Relaxed structures: In2GaAlO6

A uniaxial stress strained In2GaAlO6 along [1-100]. Positive strain is tensile. The atoms and the rest of the lattice relaxed, so that the only stress is the imposed one.

In2GaAlO6 (R3), -0.75% uniaxial strain along [1-100], relaxed in PBEsol (VASP):
10
Lattice="-1.4873 2.6129 -4.5374 2.9902 0.0005 -4.5422 -1.4874 -2.6122 -4.5369" pbc="T T T"
In 0.017 0.005 -11.814
Al 0.007 0.001 -8.841
O -1.255 -1.038 -7.899
O 1.532 -0.588 -7.896
O -0.248 1.626 -7.899
O 0.102 -2.021 -5.589
O -1.775 0.926 -5.588
O 1.692 1.099 -5.593
In 0.01 -0.004 -4.972
Ga -0.003 -0.002 -1.99

In2GaAlO6 (R3), -1.5% uniaxial strain along [1-100], relaxed in PBEsol (VASP):
10
Lattice="-1.4711 2.6205 -4.5452 2.9726 0.0005 -4.5547 -1.4712 -2.6198 -4.5447" pbc="T T T"
In 0.033 0.01 -11.836
Al 0.013 0.002 -8.861
O -1.236 -1.043 -7.917
O 1.529 -0.589 -7.912
O -0.236 1.629 -7.916
O 0.104 -2.026 -5.6
O -1.756 0.93 -5.599
O 1.687 1.105 -5.607
In 0.019 -0.008 -4.98
Ga -0.006 -0.003 -1.996

In2GaAlO6 (R3), -2.25% uniaxial strain along [1-100], relaxed in PBEsol (VASP):
10
Lattice="-1.4553 2.628 -4.5538 2.9545 0.0003 -4.5677 -1.4553 -2.6274 -4.5534" pbc="T T T"
In 0.049 0.014 -11.86
Al 0.018 0.002 -8.883
O -1.217 -1.048 -7.936
O 1.525 -0.592 -7.928
O -0.226 1.631 -7.935
O 0.107 -2.031 -5.611
O -1.736 0.934 -5.61
O 1.681 1.111 -5.622
In 0.028 -0.012 -4.988
Ga -0.009 -0.004 -2.002

In2GaAlO6 (R3), -2.25% uniaxial strain along [1-100], other dimensions held, relaxed in PBEsol (VASP):
10
Lattice="-1.47 2.6046 -4.5303 2.9399 0 -4.5303 -1.47 -2.6046 -4.5303" pbc="T T T"
In 0.007 0.01 -11.796
Al -0.006 0.001 -8.83
O -1.238 -1.042 -7.883
O 1.496 -0.582 -7.873
O -0.256 1.615 -7.882
O 0.088 -2.02 -5.571
O -1.758 0.928 -5.577
O 1.667 1.102 -5.578
In 0.008 -0.01 -4.97
Ga -0.009 -0.003 -1.995
